BaPbZr2O6 (I4mm)

BaPbZr2O6 was built from PbTiO3 (P4mm) by replacing 50% of the Pb by Ba in an ordered pattern, then replacing Ti by Zr.

Method
VASP relaxed the cell in PBEsol, with PBE PAW potentials (O, Zr_sv, Ba_sv, Pb_d), a 520 eV cutoff, Gaussian smearing of 0.02 eV. A copy was also relaxed with the machine-learned potential MACE-MPA-0.

Computing times, on virtual CPUs of a shared server
Method | k-points | One run
PBEsol (VASP) | 6×6×6 | 2.9 min on 1 CPU
MACE-MPA-0 | n/a | under 1 s on 1 CPU
One run is the wall time to compute the 10-atom cell from scratch, at fixed geometry with those k-points, plus any analysis of its bands, orbitals and charges, which differs between methods.

Spin-orbit coupling is left out of the properties listed below, though the crystal holds Pb.

Structure
The crystal is tetragonal, I4mm (No. 107), with a = 5.891 Å, c = 8.423 Å. Its sites are O 8c (0.258, 0.258, 0.253), 4b (0, 1/2, 0.015); Zr 4b (0, 1/2, 0.276); Ba 2a (0, 0, 0.029); Pb 2a (0, 0, 0.569). Zr has 6 O at 2.01 to 2.20 Å; Pb has 4 O at 2.54 Å.

Properties
Band gap (eV): PBEsol gives 3.29
Formation energy (eV/atom): PBEsol gives −2.978, MACE-MPA-0 gives −2.981
Volume per atom (Å³): PBEsol gives 14.62, MACE-MPA-0 gives 15.34
Harmonic-mean electron mass (m_e): PBEsol gives 0.575

In PBEsol the gap is nearly direct; the valence edge is mainly O p; the conduction edge is mainly Zr d.

Experiment
A sample of this composition has been made, with a cell that fits Pm-3m (Pokharel et al., 2018).

Stability
At 0 K, MACE-MPA-0 finds it unstable, with imaginary vibration at the zone centre (down to 39i cm⁻¹).